Relaxed structures: Ca6MgCd3Al2

In Ca6MgCd3Al2, every Al atom was replaced by Ga or In. Each began in the structure of Ca6MgCd3Al2, and the atoms and the lattice relaxed within its symmetry.

Ca6MgCd3Al2 (I4mm), relaxed in SOGGA (VASP):
{"group": "I4mm", "cell": {"a": 5.292, "c": 22.655}, "sites": [["Al", "2a", 0, 0, 0.2484], ["Al", "2a", 0, 0, 0.7497], ["Ca", "4b", 0, 0.5, 0.0029], ["Ca", "4b", 0, 0.5, 0.1687], ["Ca", "4b", 0, 0.5, 0.3284], ["Cd", "2a", 0, 0, 0.0861], ["Cd", "2a", 0, 0, 0.4142], ["Cd", "2a", 0, 0, 0.5874], ["Mg", "2a", 0, 0, 0.9141]]}

Ca6MgCd3Al2 (I4mm), relaxed in HSE06 (our DFT code):
{"group": "I4mm", "cell": {"a": 5.407, "c": 23.076}, "sites": [["Al", "2a", 0, 0, 0.2488], ["Al", "2a", 0, 0, 0.7502], ["Ca", "4b", 0, 0.5, 0.0023], ["Ca", "4b", 0, 0.5, 0.1695], ["Ca", "4b", 0, 0.5, 0.3281], ["Cd", "2a", 0, 0, 0.086], ["Cd", "2a", 0, 0, 0.414], ["Cd", "2a", 0, 0, 0.5874], ["Mg", "2a", 0, 0, 0.9136]]}

Ca6MgCd3Al2 (I4mm), relaxed in HSE03 (our DFT code):
{"group": "I4mm", "cell": {"a": 5.406, "c": 23.127}, "sites": [["Al", "2a", 0, 0, 0.2488], ["Al", "2a", 0, 0, 0.7503], ["Ca", "4b", 0, 0.5, 0.0023], ["Ca", "4b", 0, 0.5, 0.1697], ["Ca", "4b", 0, 0.5, 0.3281], ["Cd", "2a", 0, 0, 0.086], ["Cd", "2a", 0, 0, 0.414], ["Cd", "2a", 0, 0, 0.5873], ["Mg", "2a", 0, 0, 0.9136]]}

Ca6MgCd3Ga2 (I4mm), relaxed in PBEsol (our DFT code) (doubtful: two programs disagree under PBEsol):
{"group": "I4mm", "cell": {"a": 5.249, "c": 22.738}, "sites": [["Ca", "4b", 0, 0.5, 0.0029], ["Ca", "4b", 0, 0.5, 0.1714], ["Ca", "4b", 0, 0.5, 0.3256], ["Cd", "2a", 0, 0, 0.0861], ["Cd", "2a", 0, 0, 0.4143], ["Cd", "2a", 0, 0, 0.5874], ["Ga", "2a", 0, 0, 0.2484], ["Ga", "2a", 0, 0, 0.7503], ["Mg", "2a", 0, 0, 0.9137]]}

Ca6MgCd3Ga2 (I4mm), relaxed in SOGGA (VASP):
{"group": "I4mm", "cell": {"a": 5.24, "c": 22.713}, "sites": [["Ca", "4b", 0, 0.5, 0.0029], ["Ca", "4b", 0, 0.5, 0.1714], ["Ca", "4b", 0, 0.5, 0.3256], ["Cd", "2a", 0, 0, 0.0863], ["Cd", "2a", 0, 0, 0.4141], ["Cd", "2a", 0, 0, 0.5876], ["Ga", "2a", 0, 0, 0.2484], ["Ga", "2a", 0, 0, 0.75], ["Mg", "2a", 0, 0, 0.9136]]}

Ca6MgCd3Ga2 (I4mm), relaxed in HSE06 (our DFT code):
{"group": "I4mm", "cell": {"a": 5.356, "c": 23.245}, "sites": [["Ca", "4b", 0, 0.5, 0.0024], ["Ca", "4b", 0, 0.5, 0.1718], ["Ca", "4b", 0, 0.5, 0.3258], ["Cd", "2a", 0, 0, 0.086], ["Cd", "2a", 0, 0, 0.414], ["Cd", "2a", 0, 0, 0.5873], ["Ga", "2a", 0, 0, 0.2487], ["Ga", "2a", 0, 0, 0.7505], ["Mg", "2a", 0, 0, 0.9134]]}

Ca6MgCd3Ga2 (I4mm), relaxed in HSE03 (our DFT code):
{"group": "I4mm", "cell": {"a": 5.356, "c": 23.301}, "sites": [["Ca", "4b", 0, 0.5, 0.0023], ["Ca", "4b", 0, 0.5, 0.1719], ["Ca", "4b", 0, 0.5, 0.3257], ["Cd", "2a", 0, 0, 0.086], ["Cd", "2a", 0, 0, 0.4141], ["Cd", "2a", 0, 0, 0.5873], ["Ga", "2a", 0, 0, 0.2487], ["Ga", "2a", 0, 0, 0.7505], ["Mg", "2a", 0, 0, 0.9134]]}

Ca6MgCd3In2 (I4mm), relaxed in PBEsol (our DFT code):
{"group": "I4mm", "cell": {"a": 5.381, "c": 22.727}, "sites": [["Ca", "4b", 0, 0.5, 0.0028], ["Ca", "4b", 0, 0.5, 0.1657], ["Ca", "4b", 0, 0.5, 0.3316], ["Cd", "2a", 0, 0, 0.0835], ["Cd", "2a", 0, 0, 0.4163], ["Cd", "2a", 0, 0, 0.5852], ["In", "2a", 0, 0, 0.2487], ["In", "2a", 0, 0, 0.7499], ["Mg", "2a", 0, 0, 0.9164]]}

Ca6MgCd3In2 (I4mm), relaxed in SOGGA (VASP):
{"group": "I4mm", "cell": {"a": 5.375, "c": 22.695}, "sites": [["Ca", "4b", 0, 0.5, 0.0027], ["Ca", "4b", 0, 0.5, 0.1657], ["Ca", "4b", 0, 0.5, 0.3316], ["Cd", "2a", 0, 0, 0.0837], ["Cd", "2a", 0, 0, 0.4163], ["Cd", "2a", 0, 0, 0.5852], ["In", "2a", 0, 0, 0.2486], ["In", "2a", 0, 0, 0.7498], ["Mg", "2a", 0, 0, 0.9163]]}

Ca6MgCd3In2 (I4mm), relaxed in HSE06 (our DFT code):
{"group": "I4mm", "cell": {"a": 5.497, "c": 23.155}, "sites": [["Ca", "4b", 0, 0.5, 0.0021], ["Ca", "4b", 0, 0.5, 0.1664], ["Ca", "4b", 0, 0.5, 0.3315], ["Cd", "2a", 0, 0, 0.0836], ["Cd", "2a", 0, 0, 0.416], ["Cd", "2a", 0, 0, 0.5852], ["In", "2a", 0, 0, 0.249], ["In", "2a", 0, 0, 0.7502], ["Mg", "2a", 0, 0, 0.9159]]}

Ca6MgCd3In2 (I4mm), relaxed in HSE03 (our DFT code):
{"group": "I4mm", "cell": {"a": 5.501, "c": 23.175}, "sites": [["Ca", "4b", 0, 0.5, 0.0021], ["Ca", "4b", 0, 0.5, 0.1664], ["Ca", "4b", 0, 0.5, 0.3316], ["Cd", "2a", 0, 0, 0.0835], ["Cd", "2a", 0, 0, 0.4161], ["Cd", "2a", 0, 0, 0.5851], ["In", "2a", 0, 0, 0.249], ["In", "2a", 0, 0, 0.7503], ["Mg", "2a", 0, 0, 0.916]]}

Ca6MgCd3In2 (I4mm), held on the lattice of Ca6MgCd3Al2, relaxed in r2SCAN (our DFT code):
{"group": "I4mm", "cell": {"a": 5.368, "c": 22.923}, "sites": [["Ca", "4b", 0, 0.5, 0.0026], ["Ca", "4b", 0, 0.5, 0.1656], ["Ca", "4b", 0, 0.5, 0.3317], ["Cd", "2a", 0, 0, 0.083], ["Cd", "2a", 0, 0, 0.4165], ["Cd", "2a", 0, 0, 0.5849], ["In", "2a", 0, 0, 0.2488], ["In", "2a", 0, 0, 0.7502], ["Mg", "2a", 0, 0, 0.9166]]}

Ca6MgCd3In2 (I4mm), held on the lattice of Ca6MgCd3Al2, relaxed in PBEsol (our DFT code):
{"group": "I4mm", "cell": {"a": 5.299, "c": 22.68}, "sites": [["Ca", "4b", 0, 0.5, 0.0027], ["Ca", "4b", 0, 0.5, 0.1656], ["Ca", "4b", 0, 0.5, 0.3317], ["Cd", "2a", 0, 0, 0.0833], ["Cd", "2a", 0, 0, 0.4165], ["Cd", "2a", 0, 0, 0.585], ["In", "2a", 0, 0, 0.2487], ["In", "2a", 0, 0, 0.75], ["Mg", "2a", 0, 0, 0.9165]]}

Ca6MgCd3In2 (I4mm), held on the lattice of Ca6MgCd3Al2, relaxed in SOGGA (VASP):
{"group": "I4mm", "cell": {"a": 5.292, "c": 22.655}, "sites": [["Ca", "4b", 0, 0.5, 0.0027], ["Ca", "4b", 0, 0.5, 0.1656], ["Ca", "4b", 0, 0.5, 0.3317], ["Cd", "2a", 0, 0, 0.0836], ["Cd", "2a", 0, 0, 0.4165], ["Cd", "2a", 0, 0, 0.585], ["In", "2a", 0, 0, 0.2487], ["In", "2a", 0, 0, 0.7498], ["Mg", "2a", 0, 0, 0.9165]]}

Ca6MgCd3In2 (I4mm), held on the lattice of Ca6MgCd3Al2, relaxed in HSE06 (our DFT code):
{"group": "I4mm", "cell": {"a": 5.406, "c": 23.096}, "sites": [["Ca", "4b", 0, 0.5, 0.0021], ["Ca", "4b", 0, 0.5, 0.1662], ["Ca", "4b", 0, 0.5, 0.3317], ["Cd", "2a", 0, 0, 0.0835], ["Cd", "2a", 0, 0, 0.4162], ["Cd", "2a", 0, 0, 0.585], ["In", "2a", 0, 0, 0.249], ["In", "2a", 0, 0, 0.7502], ["Mg", "2a", 0, 0, 0.9161]]}

Ca6MgCd3In2 (I4mm), held on the lattice of Ca6MgCd3Al2, relaxed in HSE03 (our DFT code):
{"group": "I4mm", "cell": {"a": 5.405, "c": 23.142}, "sites": [["Ca", "4b", 0, 0.5, 0.0021], ["Ca", "4b", 0, 0.5, 0.1663], ["Ca", "4b", 0, 0.5, 0.3317], ["Cd", "2a", 0, 0, 0.0834], ["Cd", "2a", 0, 0, 0.4162], ["Cd", "2a", 0, 0, 0.5849], ["In", "2a", 0, 0, 0.249], ["In", "2a", 0, 0, 0.7502], ["Mg", "2a", 0, 0, 0.9162]]}
